Crystal record: Ir3RuSe8 (R-3)

Ir3RuSe8 was built from RuSe2 (Pa-3) by replacing 75% of the Ru by Ir in an ordered pattern.

We optimised the atoms and lattice with plane-wave PBEsol in GPAW, keeping the symmetry. For comparison we relaxed it with the machine-learned potential MACE-MPA-0.

Computing times, on virtual CPUs of a shared server
Method | k-points | One run
PBEsol (GPAW) | 6×6×6 | 3.7 min on 4 CPUs
SCAN (VASP) | 6×6×6 | not given
MACE-MPA-0 | n/a | under 1 s on 1 CPU
One run is the wall time to compute the 12-atom cell from scratch, at fixed geometry with those k-points, plus any analysis of its bands, orbitals and charges, which differs between methods.

Property | Method and value
Formation energy (eV/atom) | PBEsol gives −0.337, MACE-MPA-0 gives −0.363
Volume per atom (Å³) | PBEsol gives 17.83, MACE-MPA-0 gives 18.46
Bulk modulus (GPa) | MACE-MPA-0 gives 158

It has no band gap in PBEsol, and the states at the Fermi level are mainly Ir d and Se p.

At 0 K, MACE-MPA-0 finds no imaginary vibration at the zone centre.

The crystal is trigonal (R-3). Its primitive cell in extended XYZ format, in Å:
12
Lattice="5.9805 -0.0048 -0.0048 -0.0048 5.9805 -0.0048 -0.0048 -0.0048 5.9805" pbc="T T T"
Se 2.205 0.747 5.225
Se 0.747 5.225 2.205
Se 5.225 2.205 0.747
Se 3.757 3.757 3.757
Se 2.214 2.214 2.214
Se 0.746 3.766 5.224
Se 5.224 0.746 3.766
Se 3.766 5.224 0.746
Ir -0.005 2.988 2.988
Ir 2.988 2.988 -0.005
Ir 2.988 -0.005 2.988
Ru 0 0 0